Relaxed structures: YFe2B2

Biaxial strain was applied to YFe2B2 in the (100) plane. Positive strain is tensile. The atoms and the rest of the lattice relaxed, so that the only stress is the imposed one.

YFe2B2 (I4/mmm), -1.5% biaxial strain in the (100) plane, spin-polarized, relaxed in PBE (VASP):
{"group": "Immm", "cell": {"a": 3.553, "b": 3.636, "c": 9.29}, "sites": [["B", "4i", 0, 0, 0.3438], ["Fe", "4j", 0, 0.5, 0.2514], ["Y", "2a", 0, 0, 0]]}

YFe2B2 (I4/mmm), -3% biaxial strain in the (100) plane, spin-polarized, relaxed in PBE (VASP):
{"group": "Immm", "cell": {"a": 3.499, "b": 3.661, "c": 9.149}, "sites": [["B", "4i", 0, 0, 0.3472], ["Fe", "4j", 0, 0.5, 0.2526], ["Y", "2a", 0, 0, 0]]}

YFe2B2 (I4/mmm), -4.5% biaxial strain in the (100) plane, spin-polarized, relaxed in PBE (VASP):
{"group": "Immm", "cell": {"a": 3.445, "b": 3.683, "c": 9.007}, "sites": [["B", "4i", 0, 0, 0.3521], ["Fe", "4j", 0, 0.5, 0.2535], ["Y", "2a", 0, 0, 0]]}

YFe2B2 (I4/mmm), -4.5% biaxial strain in the (100) plane, other dimensions held, spin-polarized, relaxed in PBE (VASP):
{"group": "Immm", "cell": {"a": 3.445, "b": 3.607, "c": 9.007}, "sites": [["B", "4i", 0, 0, 0.3572], ["Fe", "4j", 0, 0.5, 0.2523], ["Y", "2a", 0, 0, 0]]}
